Relaxed structures: Mg3ZnO4

In Mg3ZnO4, every Zn atom was replaced by Cu or Cd. Each began in the structure of Mg3ZnO4, and the atoms and the lattice relaxed within its symmetry.

Mg3CuO4 (C2/m), spin-polarized, unstable to distortion according to a learned potential, relaxed in PBEsol (VASP):
{"group": "C2/m", "cell": {"a": 9.914, "b": 3.004, "c": 5.119, "beta": 101.3}, "sites": [["Cu", "2b", 0, 0.5, 0], ["Mg", "2c", 0, 0, 0.5], ["Mg", "4i", 0.246, 0, 0.2447], ["O", "4i", 0.1238, 0.5, 0.3714], ["O", "4i", 0.13, 0, 0.8654]]}

Mg3CdO4 (C2/m), relaxed in PBEsol (VASP):
{"group": "C2/m", "cell": {"a": 10.233, "b": 3.066, "c": 5.359, "beta": 100.16}, "sites": [["Cd", "2b", 0, 0.5, 0], ["Mg", "2c", 0, 0, 0.5], ["Mg", "4i", 0.2481, 0, 0.2527], ["O", "4i", 0.1276, 0.5, 0.3919], ["O", "4i", 0.1387, 0, 0.8607]]}

Mg3CdO4 (C2/m), held on the lattice of Mg3ZnO4, relaxed in PBEsol (VASP):
{"group": "C2/m", "cell": {"a": 9.904, "b": 2.991, "c": 5.174, "beta": 100.06}, "sites": [["Cd", "2b", 0, 0.5, 0], ["Mg", "2c", 0, 0, 0.5], ["Mg", "4i", 0.2461, 0, 0.2519], ["O", "4i", 0.1279, 0.5, 0.3942], ["O", "4i", 0.1399, 0, 0.8601]]}
